Relaxed structures: Mn2Co3Ge

In Mn2Co3Ge, every Co atom was replaced by Fe, Ni, Rh or Ir. Each began in the structure of Mn2Co3Ge, and the atoms and the lattice relaxed within its symmetry.

Mn2Co3Ge (P63/mmc), spin-polarized, relaxed in HSE12s:
{"group": "P6_3/mmc", "cell": {"a": 4.989, "c": 8.268}, "sites": [["Co", "6h", 0.1701, 0.3402, 0.75], ["Ge", "2a", 0, 0, 0], ["Mn", "4f", "1/3", "2/3", 0.0653]]}

Mn2Fe3Ge (P63/mmc), spin-polarized, relaxed in PBEsol:
{"group": "P6_3/mmc", "cell": {"a": 4.646, "c": 7.617}, "sites": [["Fe", "6h", 0.1738, 0.3476, 0.75], ["Ge", "2a", 0, 0, 0], ["Mn", "4f", "1/3", "2/3", 0.0675]]}

Mn2Fe3Ge (P63/mmc), spin-polarized, relaxed in HSE06:
{"group": "P6_3/mmc", "cell": {"a": 5.005, "c": 7.995}, "sites": [["Fe", "6h", 0.1726, 0.3451, 0.75], ["Ge", "2a", 0, 0, 0], ["Mn", "4f", "1/3", "2/3", 0.0671]]}

Mn2Fe3Ge (P63/mmc), spin-polarized, relaxed in HSE12s (doubtful):
{"group": "P6_3/mmc", "cell": {"a": 5.097, "c": 8.398}, "sites": [["Fe", "6h", 0.1676, 0.3353, 0.75], ["Ge", "2a", 0, 0, 0], ["Mn", "4f", "1/3", "2/3", 0.0615]]}

Mn2Ni3Ge (P63/mmc), spin-polarized, relaxed in PBEsol:
{"group": "P6_3/mmc", "cell": {"a": 4.755, "c": 7.404}, "sites": [["Ge", "2a", 0, 0, 0], ["Mn", "4f", "1/3", "2/3", 0.064], ["Ni", "6h", 0.1719, 0.3438, 0.75]]}

Mn2Ni3Ge (P63/mmc), spin-polarized, relaxed in HSE06:
{"group": "P6_3/mmc", "cell": {"a": 4.934, "c": 7.375}, "sites": [["Ge", "2a", 0, 0, 0], ["Mn", "4f", "1/3", "2/3", 0.0615], ["Ni", "6h", 0.1713, 0.3425, 0.75]]}

Mn2Ni3Ge (P63/mmc), spin-polarized, relaxed in HSE12s (doubtful):
{"group": "P6_3/mmc", "cell": {"a": 5.171, "c": 7.671}, "sites": [["Ge", "2a", 0, 0, 0], ["Mn", "4f", "1/3", "2/3", 0.057], ["Ni", "6h", 0.1703, 0.3406, 0.75]]}

Mn2Rh3Ge (P63/mmc), spin-polarized, not the ground state, unstable to distortion according to a learned potential, relaxed in PBEsol:
{"group": "P6_3/mmc", "cell": {"a": 5.251, "c": 7.368}, "sites": [["Ge", "2a", 0, 0, 0], ["Mn", "4f", "1/3", "2/3", 0.0658], ["Rh", "6h", 0.1725, 0.345, 0.75]]}

Mn2Rh3Ge (P63/mmc), spin-polarized, not the ground state, unstable to distortion according to a learned potential, relaxed in HSE06:
{"group": "P6_3/mmc", "cell": {"a": 5.355, "c": 7.379}, "sites": [["Ge", "2a", 0, 0, 0], ["Mn", "4f", "1/3", "2/3", 0.065], ["Rh", "6h", 0.1717, 0.3434, 0.75]]}

Mn2Rh3Ge (P63/mmc), spin-polarized, not the ground state, unstable to distortion according to a learned potential, relaxed in HSE12s:
{"group": "P6_3/mmc", "cell": {"a": 5.372, "c": 7.36}, "sites": [["Ge", "2a", 0, 0, 0], ["Mn", "4f", "1/3", "2/3", 0.0645], ["Rh", "6h", 0.1714, 0.3428, 0.75]]}

Mn2Ir3Ge (P63/mmc), spin-polarized, not the ground state, unstable to distortion according to a learned potential, relaxed in PBEsol:
{"group": "P6_3/mmc", "cell": {"a": 5.294, "c": 7.458}, "sites": [["Ge", "2a", 0, 0, 0], ["Ir", "6h", 0.1731, 0.3462, 0.75], ["Mn", "4f", "1/3", "2/3", 0.0678]]}

Mn2Ir3Ge (P63/mmc), spin-polarized, not the ground state, unstable to distortion according to a learned potential, relaxed in HSE06:
{"group": "P6_3/mmc", "cell": {"a": 5.363, "c": 7.507}, "sites": [["Ge", "2a", 0, 0, 0], ["Ir", "6h", 0.1728, 0.3456, 0.75], ["Mn", "4f", "1/3", "2/3", 0.0681]]}

Mn2Ir3Ge (P63/mmc), spin-polarized, not the ground state, unstable to distortion according to a learned potential, relaxed in HSE12s:
{"group": "P6_3/mmc", "cell": {"a": 5.363, "c": 7.549}, "sites": [["Ge", "2a", 0, 0, 0], ["Ir", "6h", 0.1723, 0.3445, 0.75], ["Mn", "4f", "1/3", "2/3", 0.0683]]}

Mn2Rh3Ge (P63/mmc), held on the lattice of Mn2Co3Ge, spin-polarized, relaxed in r2SCAN:
{"group": "P6_3/mmc", "cell": {"a": 4.769, "c": 7.793}, "sites": [["Ge", "2a", 0, 0, 0], ["Mn", "4f", "1/3", "2/3", 0.0658], ["Rh", "6h", 0.1702, 0.3404, 0.75]]}

Mn2Rh3Ge (P63/mmc), held on the lattice of Mn2Co3Ge, spin-polarized, relaxed in PBEsol:
{"group": "P6_3/mmc", "cell": {"a": 4.71, "c": 7.42}, "sites": [["Ge", "2a", 0, 0, 0], ["Mn", "4f", "1/3", "2/3", 0.0662], ["Rh", "6h", 0.1711, 0.3421, 0.75]]}

Mn2Rh3Ge (P63/mmc), held on the lattice of Mn2Co3Ge, spin-polarized, relaxed in HSE06:
{"group": "P6_3/mmc", "cell": {"a": 4.851, "c": 7.916}, "sites": [["Ge", "2a", 0, 0, 0], ["Mn", "4f", "1/3", "2/3", 0.0685], ["Rh", "6h", 0.17, 0.34, 0.75]]}

Mn2Rh3Ge (P63/mmc), held on the lattice of Mn2Co3Ge, spin-polarized, relaxed in HSE12s:
{"group": "P6_3/mmc", "cell": {"a": 4.992, "c": 8.271}, "sites": [["Ge", "2a", 0, 0, 0], ["Mn", "4f", "1/3", "2/3", 0.0709], ["Rh", "6h", 0.1694, 0.3388, 0.75]]}
